Relaxed structures: HfTi7C2N2

One point defect at a time was put into HfTi7C2N2: C vacancy (site 1 of 2); N-on-C antisite (site 1 of 2); Ti vacancy (site 2 of 5). The perfect cell has 36 atoms. Its lattice was held, and the atoms relaxed.

HfTi7C2N2 (Pmm2), relaxed in r2SCAN:
{"group": "Pmm2", "cell": {"a": 3.109, "b": 7.032, "c": 7.182}, "sites": [["C", "1b", 0, 0.5, 0.5007], ["C", "1d", 0.5, 0.5, 0.0018], ["Hf", "1a", 0, 0, 0.293], ["N", "1a", 0, 0, 0.9897], ["N", "1c", 0.5, 0, 0.5098], ["Ti", "1a", 0, 0, 0.7036], ["Ti", "1b", 0, 0.5, 0.2027], ["Ti", "1b", 0, 0.5, 0.7981], ["Ti", "2h", 0.5, 0.2011, 0.9916], ["Ti", "2h", 0.5, 0.2985, 0.5088]]}

HfTi7C2N2 (Pmm2), relaxed in PBEsol:
{"group": "Pmm2", "cell": {"a": 3.086, "b": 6.983, "c": 7.14}, "sites": [["C", "1b", 0, 0.5, 0.5009], ["C", "1d", 0.5, 0.5, 0.0016], ["Hf", "1a", 0, 0, 0.2934], ["N", "1a", 0, 0, 0.9898], ["N", "1c", 0.5, 0, 0.5103], ["Ti", "1a", 0, 0, 0.7036], ["Ti", "1b", 0, 0.5, 0.2029], ["Ti", "1b", 0, 0.5, 0.7979], ["Ti", "2h", 0.5, 0.201, 0.991], ["Ti", "2h", 0.5, 0.2983, 0.5088]]}

A neutral C vacancy (site 1 of 2) in HfTi7C2N2 (Pmm2), 36-atom cell, relaxed in r2SCAN:
{"group": "Pmm2", "cell": {"a": 7.032, "b": 9.327, "c": 7.182}, "sites": [["C", "1d", 0.5, 0.5, 0.4985], ["C", "2h", 0.5, 0.1683, 0.4992], ["C", "2h", 0.5, 0.3342, 0.9975], ["Hf", "1b", 0, 0.5, 0.708], ["Hf", "2g", 0, 0.1665, 0.7075], ["N", "1a", 0, 0, 0.4906], ["N", "1b", 0, 0.5, 0.0104], ["N", "2g", 0, 0.1646, 0.011], ["N", "2g", 0, 0.3334, 0.4906], ["Ti", "1b", 0, 0.5, 0.2955], ["Ti", "1d", 0.5, 0.5, 0.2014], ["Ti", "1d", 0.5, 0.5, 0.7973], ["Ti", "2e", 0.2021, 0, 0.0094], ["Ti", "2e", 0.3, 0, 0.4898], ["Ti", "2g", 0, 0.1669, 0.297], ["Ti", "2h", 0.5, 0.1683, 0.794], ["Ti", "2h", 0.5, 0.1683, 0.2045], ["Ti", "4i", 0.2021, 0.3305, 0.0085], ["Ti", "4i", 0.2985, 0.3341, 0.4913]]}

A neutral C vacancy (site 1 of 2) in HfTi7C2N2 (Pmm2), 36-atom cell, relaxed in PBEsol:
{"group": "Pmm2", "cell": {"a": 6.983, "b": 9.259, "c": 7.14}, "sites": [["C", "1d", 0.5, 0.5, 0.4984], ["C", "2h", 0.5, 0.168, 0.499], ["C", "2h", 0.5, 0.3335, 0.9979], ["Hf", "1b", 0, 0.5, 0.7074], ["Hf", "2g", 0, 0.1665, 0.7073], ["N", "1a", 0, 0, 0.4901], ["N", "1b", 0, 0.5, 0.0103], ["N", "2g", 0, 0.1647, 0.0109], ["N", "2g", 0, 0.3334, 0.4902], ["Ti", "1b", 0, 0.5, 0.2957], ["Ti", "1d", 0.5, 0.5, 0.2013], ["Ti", "1d", 0.5, 0.5, 0.7971], ["Ti", "2e", 0.2021, 0, 0.0099], ["Ti", "2e", 0.2994, 0, 0.4898], ["Ti", "2g", 0, 0.1668, 0.2968], ["Ti", "2h", 0.5, 0.1678, 0.2047], ["Ti", "2h", 0.5, 0.1679, 0.7937], ["Ti", "4i", 0.2018, 0.331, 0.009], ["Ti", "4i", 0.2983, 0.3338, 0.4913]]}

A neutral N-on-C antisite (site 1 of 2) in HfTi7C2N2 (Pmm2), 36-atom cell, relaxed in r2SCAN:
36
Lattice="0 7.0323 0 0 0 7.1816 9.327 0 0" pbc="T T T"
N 1.555 3.516 0.016
C 4.651 3.516 0.014
C 7.785 3.516 0.014
Ti 0.029 3.516 1.45
Ti 3.08 3.516 1.45
Ti 6.218 3.516 1.456
Hf 0 0 2.101
Hf 3.109 0 2.101
Hf 6.218 0 2.102
C 3.116 3.516 3.596
C 6.218 3.516 3.598
C 9.32 3.516 3.596
N 1.555 0 3.66
N 4.662 0 3.66
N 7.774 0 3.66
Ti 1.555 2.1 3.654
Ti 4.664 2.098 3.655
Ti 7.772 2.098 3.655
Ti 1.555 4.933 3.654
Ti 4.664 4.934 3.655
Ti 7.772 4.934 3.655
Ti 0 0 5.054
Ti 3.109 0 5.054
Ti 6.218 0 5.054
Ti 0.032 3.516 5.735
Ti 3.077 3.516 5.735
Ti 6.218 3.516 5.735
N 0.015 0 7.105
N 3.094 0 7.105
N 6.218 0 7.107
Ti 1.555 1.428 7.122
Ti 4.655 1.414 7.121
Ti 7.781 1.414 7.121
Ti 1.555 5.604 7.122
Ti 4.655 5.618 7.121
Ti 7.781 5.618 7.121

A neutral N-on-C antisite (site 1 of 2) in HfTi7C2N2 (Pmm2), 36-atom cell, relaxed in PBEsol:
36
Lattice="0 6.9827 0 0 0 7.1396 9.259 0 0" pbc="T T T"
N 1.543 3.491 0.013
C 4.618 3.491 0.012
C 7.728 3.491 0.012
Ti 0.028 3.491 1.443
Ti 3.059 3.491 1.443
Ti 6.173 3.491 1.449
Hf 0 0 2.091
Hf 3.086 0 2.091
Hf 6.173 0 2.093
N 1.543 0 3.642
N 4.628 0 3.642
N 7.717 0 3.642
Ti 1.543 2.082 3.632
Ti 4.629 2.082 3.634
Ti 7.716 2.082 3.634
C 3.091 3.491 3.576
C 6.173 3.491 3.578
C 9.254 3.491 3.576
Ti 1.543 4.9 3.632
Ti 4.629 4.901 3.634
Ti 7.716 4.901 3.634
Ti 0.001 0 5.025
Ti 3.086 0 5.025
Ti 6.173 0 5.025
Ti 0.03 3.491 5.702
Ti 3.056 3.491 5.702
Ti 6.173 3.491 5.7
N 0.014 0 7.065
N 3.072 0 7.065
N 6.173 0 7.066
Ti 1.543 1.42 7.077
Ti 4.622 1.403 7.075
Ti 7.723 1.403 7.075
Ti 1.543 5.563 7.077
Ti 4.622 5.58 7.075
Ti 7.723 5.58 7.075

A neutral Ti vacancy (site 2 of 5) in HfTi7C2N2 (Pmm2), 36-atom cell, relaxed in r2SCAN:
{"group": "Pmm2", "cell": {"a": 7.032, "b": 9.327, "c": 7.182}, "sites": [["C", "1c", 0.5, 0, 0.4884], ["C", "1d", 0.5, 0.5, 0.002], ["C", "2h", 0.5, 0.1674, 0.9909], ["C", "2h", 0.5, 0.3327, 0.5003], ["Hf", "1a", 0, 0, 0.6863], ["Hf", "2g", 0, 0.3361, 0.7156], ["N", "1a", 0, 0, 0.9998], ["N", "1b", 0, 0.5, 0.5005], ["N", "2g", 0, 0.1732, 0.4884], ["N", "2g", 0, 0.3272, 0.0206], ["Ti", "1c", 0.5, 0, 0.1928], ["Ti", "1c", 0.5, 0, 0.7913], ["Ti", "2f", 0.2002, 0.5, 0.0142], ["Ti", "2f", 0.2997, 0.5, 0.4937], ["Ti", "2g", 0, 0.3405, 0.3044], ["Ti", "2h", 0.5, 0.3296, 0.2018], ["Ti", "2h", 0.5, 0.3345, 0.798], ["Ti", "4i", 0.2003, 0.1595, 0.0081], ["Ti", "4i", 0.2959, 0.1681, 0.4885]]}

A neutral Ti vacancy (site 2 of 5) in HfTi7C2N2 (Pmm2), 36-atom cell, relaxed in PBEsol:
{"group": "Pmm2", "cell": {"a": 6.983, "b": 9.259, "c": 7.14}, "sites": [["C", "1c", 0.5, 0, 0.4895], ["C", "1d", 0.5, 0.5, 0.0011], ["C", "2h", 0.5, 0.1671, 0.993], ["C", "2h", 0.5, 0.3327, 0.5], ["Hf", "1a", 0, 0, 0.688], ["Hf", "2g", 0, 0.3358, 0.7144], ["N", "1a", 0, 0, 0.0025], ["N", "1b", 0, 0.5, 0.4984], ["N", "2g", 0, 0.172, 0.4875], ["N", "2g", 0, 0.329, 0.0188], ["Ti", "1c", 0.5, 0, 0.1943], ["Ti", "1c", 0.5, 0, 0.7918], ["Ti", "2f", 0.2004, 0.5, 0.0134], ["Ti", "2f", 0.2991, 0.5, 0.4935], ["Ti", "2g", 0, 0.3393, 0.303], ["Ti", "2h", 0.5, 0.3306, 0.202], ["Ti", "2h", 0.5, 0.3341, 0.7976], ["Ti", "4i", 0.1997, 0.1604, 0.0086], ["Ti", "4i", 0.2956, 0.1679, 0.4892]]}
